Computed properties of CsHgZn3As3 (Pmm2)

CsHgZn3As3 was modelled from CsCdZn3As3 (Pmm2) by replacing Cd by Hg.

How was it computed?
The geometry is from r2SCAN (VASP, 450 eV cutoff) under symmetry constraints. Values from PBEsol (VASP) and the machine-learned potential PET-MAD-S 1.6 follow a separate relaxation.

Computing times, on virtual CPUs of a shared AMD EPYC server
Method | k-points | One run
r2SCAN (VASP) | 6×6×3 | 5.2 min on 1 CPU
PBEsol (VASP) | 6×6×3 | 1.7 min on 1 CPU
OFR2 (VASP) | 6×6×3 | 3.6 min on 1 CPU
PET-MAD-S 1.6 | n/a | under 1 s on 1 CPU
One run is the wall time to compute the 8-atom cell from scratch, at fixed geometry with those k-points, plus any analysis of its bands, orbitals and charges, which differs between methods.

A machine-learned potential finds that this structure, once disturbed, distorts and gains at least 8 meV per atom. Optical values are for the mean permittivity over polarisations, from direct transitions, broadened by 0.1 eV or more, and lack excitons, local fields and phonons. They have a k-mesh of their own (12×12×6), which can leave them a few per cent off. In tests on known crystals, the index and extinction at 193 nm were typically 0.1 off, and at times 0.6.

Where are the atoms?
data_CsHgZn3As3
_symmetry_space_group_name_H-M 'Pmm2'
_symmetry_Int_Tables_number 25
_cell_length_a 4.245
_cell_length_b 4.354
_cell_length_c 10.71
_cell_angle_alpha 90
_cell_angle_beta 90
_cell_angle_gamma 90
loop_
_atom_site_label
_atom_site_fract_x
_atom_site_fract_y
_atom_site_fract_z
Zn1 0 0.5 0.3447
Zn2 0 0.5 0.657
Zn3 0.5 0 0.6662
As1 0 0 0.5199
As2 0.5 0.5 0.2123
As3 0.5 0.5 0.7842
Hg1 0.5 0 0.3524
Cs1 0 0 0.9979

What does the calculation predict?
Formation energy (eV/atom): r2SCAN gives −0.275, PBEsol gives −0.179, PET-MAD-S 1.6 gives −0.280
Volume per atom (Å³): r2SCAN gives 24.74, PBEsol gives 23.82, PET-MAD-S 1.6 gives 24.69
Reflectance at 589 nm (%): r2SCAN gives 42.0, PBEsol gives 46.1
Refractive index at 589 nm: r2SCAN gives 4.26, PBEsol gives 4.30
Extinction coefficient at 193 nm: r2SCAN gives 2.08, PBEsol gives 1.94

It has no band gap in r2SCAN.

What is known of its stability?
At 0 K, PBEsol finds it unstable, with imaginary vibration at the zone centre (down to 55i cm⁻¹).